Relaxed structures: Ni6Cu5Al

In Ni6Cu5Al, a fraction x of the Cu atoms was replaced by Co. Every composition used one cell of 12 atoms with 5 of these sites, and the atoms and the lattice relaxed.

Ni6Cu5Al (Immm), relaxed in PBEsol (VASP):
{"group": "Immm", "cell": {"a": 3.576, "b": 6.859, "c": 10.69}, "sites": [["Al", "2c", 0, 0, 0.5], ["Cu", "2b", 0, 0.5, 0.5], ["Cu", "4i", 0, 0, 0.1654], ["Cu", "4j", 0, 0.5, 0.1701], ["Ni", "4g", 0, 0.252, 0], ["Ni", "8l", 0, 0.2488, 0.3332]]}
